Orthorhombic LaAs3O9 from first principles

LaAs3O9 was built from LaP3O9 (C2221) by replacing P by As.

PBEsol: plane-wave DFT (VASP), gave the structure
PBE0@PBE: hybrid DFT (GPAW), at the PBEsol geometry
SevenNet-l3i5: machine-learned potential, relaxed for itself
r2SCAN: meta-GGA DFT (VASP), at the PBEsol geometry

Computing times, on virtual CPUs of a shared Intel Xeon server
Method | k-points | One run
PBEsol (VASP) | 3×3×3 | not given
r2SCAN (VASP) | 3×3×3 | not given
PBE0@PBE (GPAW) | 2×2×2 | 6.9 min on 8 CPUs
SevenNet-l3i5 | n/a | 1.2 s on 1 CPU
One run is the wall time to compute the 26-atom cell from scratch, at fixed geometry with those k-points, plus any analysis of its bands, orbitals and charges, which differs between methods.

Property | Method and value
Band gap (eV) | PBEsol gives 2.98, PBE0@PBE gives 5.72, r2SCAN gives 3.61
Formation energy (eV/atom) | PBEsol gives −1.720, SevenNet-l3i5 gives −1.658
Volume per atom (Å³) | PBEsol gives 15.55, SevenNet-l3i5 gives 16.25
Bulk modulus (GPa) | SevenNet-l3i5 gives 50
Harmonic-mean electron mass (m_e) | PBEsol gives 0.648, r2SCAN gives 0.658
Harmonic-mean hole mass (m_e) | PBEsol gives 2.55, r2SCAN gives 2.55

In PBEsol the gap is nearly direct; the valence edge is mainly O p; the conduction edge is mainly O p, As s and O s.

At 0 K, SevenNet-l3i5 finds no imaginary vibration at the zone centre.

{"space_group": "C2221 (No. 20)", "abc_angstrom": [9.021, 11.717, 7.649], "angles": [90, 90, 90], "sites": [["O", "8c", 0.1334, 0.3862, 0.4341], ["O", "8c", 0.1773, 0.3735, 0.0413], ["O", "4b", 0, 0.6094, 0.25], ["O", "8c", 0.1458, 0.0253, 0.1763], ["O", "8c", 0.0066, 0.1843, 0.5475], ["As", "8c", 0.0213, 0.6764, 0.0432], ["As", "4a", 0.2519, 0, 0], ["La", "4a", 0.8821, 0, 0]]}

La has 8 O at 2.39 to 2.75 Å; As has 4 O at 1.65 to 1.78 Å.